Relaxed structures: ScH2

Films of ScH2 with (110) faces were cut to different thicknesses. Each has the bulk's composition, and bare surfaces. The in-plane lattice was held at the bulk's, and all atoms relaxed.

The (110) surface of ScH2 (Fm-3m), 5.0 Å film, relaxed in r2SCAN (VASP):
9
Lattice="4.7712 0 0 0 3.3737 0 0 0 16.3432" pbc="T T F"
H 1.215 0 6.357
H 3.557 0 6.357
Sc 2.386 1.687 6.653
Sc 0 0 8.172
H 1.13 1.687 8.172
H 3.641 1.687 8.172
Sc 2.386 1.687 9.69
H 1.215 0 9.986
H 3.557 0 9.986

The (110) surface of ScH2 (Fm-3m), 5.0 Å film, relaxed in PBEsol (VASP):
9
Lattice="4.728 0 0 0 3.3432 0 0 0 16.3432" pbc="T T F"
H 1.193 0 6.385
H 3.535 0 6.385
Sc 2.364 1.672 6.662
Sc 0 0 8.172
H 1.122 1.672 8.172
H 3.606 1.672 8.172
Sc 2.364 1.672 9.681
H 1.193 0 9.959
H 3.535 0 9.959

The (110) surface of ScH2 (Fm-3m), 6.7 Å film, relaxed in r2SCAN (VASP):
12
Lattice="4.7712 0 0 0 3.3737 0 0 0 18.0148" pbc="T T F"
H 1.223 0 6.369
H 3.548 0 6.369
Sc 2.386 1.687 6.672
Sc 0 0 8.104
H 1.167 1.687 8.176
H 3.604 1.687 8.176
H 1.219 0 9.839
H 3.553 0 9.839
Sc 2.386 1.687 9.911
Sc 0 0 11.343
H 1.162 1.687 11.646
H 3.609 1.687 11.646

The (110) surface of ScH2 (Fm-3m), 6.7 Å film, relaxed in PBEsol (VASP):
12
Lattice="4.728 0 0 0 3.3432 0 0 0 18.0148" pbc="T T F"
H 1.205 0 6.398
H 3.523 0 6.398
Sc 2.364 1.672 6.687
Sc 0 0 8.107
H 1.162 1.672 8.197
H 3.566 1.672 8.197
H 1.202 0 9.818
H 3.526 0 9.818
Sc 2.364 1.672 9.907
Sc 0 0 11.328
H 1.159 1.672 11.617
H 3.569 1.672 11.617

The (110) surface of ScH2 (Fm-3m), 8.4 Å film, relaxed in r2SCAN (VASP):
15
Lattice="4.7712 0 0 0 3.3737 0 0 0 19.6864" pbc="T T F"
H 1.221 0 6.348
H 3.551 0 6.348
Sc 2.386 1.687 6.648
Sc 0 0 8.11
H 1.158 1.687 8.166
H 3.614 1.687 8.166
H 1.155 0 9.843
H 3.616 0 9.843
Sc 2.386 1.687 9.843
H 1.158 1.687 11.52
H 3.614 1.687 11.52
Sc 0 0 11.577
Sc 2.386 1.687 13.039
H 1.221 0 13.338
H 3.551 0 13.338

The (110) surface of ScH2 (Fm-3m), 8.4 Å film, relaxed in PBEsol (VASP):
15
Lattice="4.728 0 0 0 3.3432 0 0 0 19.6864" pbc="T T F"
H 1.202 0 6.385
H 3.526 0 6.385
Sc 2.364 1.672 6.669
Sc 0 0 8.118
H 1.151 1.672 8.189
H 3.577 1.672 8.189
H 1.145 0 9.843
H 3.583 0 9.843
Sc 2.364 1.672 9.843
H 1.151 1.672 11.498
H 3.577 1.672 11.498
Sc 0 0 11.568
Sc 2.364 1.672 13.017
H 1.202 0 13.301
H 3.526 0 13.301

The (110) surface of ScH2 (Fm-3m), 10.0 Å film, relaxed in r2SCAN (VASP):
18
Lattice="4.7712 0 0 0 3.3737 0 0 0 21.358" pbc="T T F"
H 1.222 0 6.335
H 3.55 0 6.335
Sc 2.386 1.687 6.639
Sc 0 0 8.093
H 1.153 1.687 8.151
H 3.618 1.687 8.151
H 1.177 0 9.84
H 3.594 0 9.84
Sc 2.386 1.687 9.841
Sc 0 0 11.517
H 1.209 1.687 11.518
H 3.562 1.687 11.518
H 1.232 0 13.207
H 3.539 0 13.207
Sc 2.386 1.687 13.265
Sc 0 0 14.719
H 1.164 1.687 15.023
H 3.607 1.687 15.023

The (110) surface of ScH2 (Fm-3m), 10.0 Å film, relaxed in PBEsol (VASP):
18
Lattice="4.728 0 0 0 3.3432 0 0 0 21.358" pbc="T T F"
H 1.203 0 6.382
H 3.525 0 6.382
Sc 2.364 1.672 6.669
Sc 0 0 8.113
H 1.148 1.672 8.184
H 3.58 1.672 8.184
H 1.166 0 9.842
H 3.562 0 9.842
Sc 2.364 1.672 9.851
Sc 0 0 11.507
H 1.198 1.672 11.516
H 3.53 1.672 11.516
H 1.216 0 13.174
H 3.512 0 13.174
Sc 2.364 1.672 13.245
Sc 0 0 14.689
H 1.161 1.672 14.976
H 3.567 1.672 14.976
